Relaxed structures: HfTiO4

In HfTiO4, one Hf atom in 4 was replaced by Zr, Pd or Er. All runs used one cell of 24 atoms, in which the atoms and the lattice relaxed.

Zr substituting for Hf in HfTiO4 (P-421m), 1 in 4, relaxed in PBEsol (VASP):
24
Lattice="4.7057 4.7057 0 -4.7105 4.7105 0 4.7081 -0.0024 6.1615" pbc="T T T"
O 1.452 1.452 1.634
O -1.456 3.255 1.607
O 3.254 3.254 1.634
Hf -0.002 4.708 1.562
Hf 4.706 4.706 1.561
O 1.451 6.162 1.607
Ti 2.353 2.353 3.126
Ti 2.35 7.061 3.113
O 0.933 3.773 3.159
O 5.641 3.77 3.157
O -0.938 5.644 3.159
O 3.77 5.641 3.157
O 3.288 3.288 4.549
O 1.413 6.123 4.523
O 6.123 6.123 4.549
O 3.288 7.999 4.523
Ti -0.002 4.708 4.58
Ti 4.706 4.706 4.579
O 3.81 0.896 6.09
Hf 2.353 2.353 6.142
O 0.896 3.81 6.09
O 5.599 3.813 6.089
O 3.813 5.599 6.089
Zr 2.35 7.061 6.144

Pd substituting for Hf in HfTiO4 (P-421m), 1 in 4, relaxed in PBEsol (VASP):
24
Lattice="4.686 4.686 0 -4.659 4.659 0 4.6725 0.0135 6.1207" pbc="T T T"
O 1.467 1.467 1.536
O 3.219 3.219 1.536
Hf 4.686 4.686 1.531
O -1.437 3.222 1.621
Hf 0.014 4.672 1.561
O 1.464 6.123 1.621
Ti 2.343 2.343 3.084
O 5.608 3.764 3.128
O 3.764 5.608 3.128
Ti 2.357 7.015 3.14
O 0.936 3.75 3.151
O -0.909 5.595 3.151
O 3.273 3.273 4.493
O 6.099 6.099 4.493
Ti 0.014 4.672 4.581
Ti 4.686 4.686 4.551
O 1.432 6.091 4.555
O 3.281 7.94 4.555
O 3.779 0.907 6.046
O 0.907 3.779 6.046
Hf 2.343 2.343 6.113
O 5.599 3.773 6.053
O 3.773 5.599 6.053
Pd 2.357 7.015 6.084
